Orthorhombic Ta8Pt from first principles

The starting structure is a calculated one from the Alexandria database (agm005548347).

How was it computed?
Structure relaxed by r2SCAN in our DFT code. Also run on that structure: the hybrid HSE06 (our DFT code). Relaxed separately: PBEsol (our DFT code) and the machine-learned potential PET-MAD-S 1.6.

Computing times, on virtual CPUs of a shared AMD EPYC server
Method | k-points | One run
r2SCAN (our DFT code) | 8×8×8 | 98 s on 1 CPU
r2SCAN (VASP) | 8×8×8 | not given
PBEsol (our DFT code) | 8×8×8 | 71 s on 1 CPU
v2-sregTM (VASP) | 8×8×8 | not given
r2SCAN+SOC (our DFT code) | 8×8×8 | 73 s on 4 CPUs
HSE06 (our DFT code) | 8×8×8 | 87 s on 12 CPUs
HSE03 (our DFT code) | 8×8×8 | 74 s on 12 CPUs
PET-MAD-S 1.6 | n/a | under 1 s on 1 CPU
One run is the wall time to compute the 9-atom cell from scratch, at fixed geometry with those k-points, plus any analysis of its bands, orbitals and charges, which differs between methods.

HSE06 tends to make a metal's bands too wide and its moments too large, so a GGA is often nearer to measurement. The density of states is a broadened average over interpolated bands, and can be 20% or more from the value at the Fermi level itself.

Where are the atoms?
data_Ta8Pt
_symmetry_space_group_name_H-M 'Fmmm'
_symmetry_Int_Tables_number 69
_cell_length_a 4.667
_cell_length_b 9.901
_cell_length_c 13.694
_cell_angle_alpha 90
_cell_angle_beta 90
_cell_angle_gamma 90
loop_
_atom_site_label
_atom_site_fract_x
_atom_site_fract_y
_atom_site_fract_z
Ta1 0 0.3344 0
Ta2 0 0 0.334
Ta3 0 0.1661 0.1667
Pt1 0 0 0

What is known of its stability?
At 0 K, PBEsol finds no imaginary vibration at the zone centre.

What does the calculation predict?
Property | r2SCAN | HSE06 | PBEsol | PET-MAD-S 1.6
Formation energy (eV/atom) | −0.163 | n/a | −0.155 | −0.137
Volume per atom (Å³) | 17.58 | n/a | 17.24 | 17.60
Bulk modulus (GPa) | n/a | n/a | 221 | 166
Density of states at E_F (states/eV per atom) | 0.83 | 0.66 | 0.86 | n/a
Shear modulus (GPa) | n/a | n/a | 73 | 59
Debye temperature from elasticity (K) | n/a | n/a | 264 | 239
Highest phonon at Γ (cm⁻¹) | n/a | n/a | 172 | 169

It has no band gap in r2SCAN, and the states at the Fermi level are mainly Ta d. It has none in HSE06 or HSE03 either.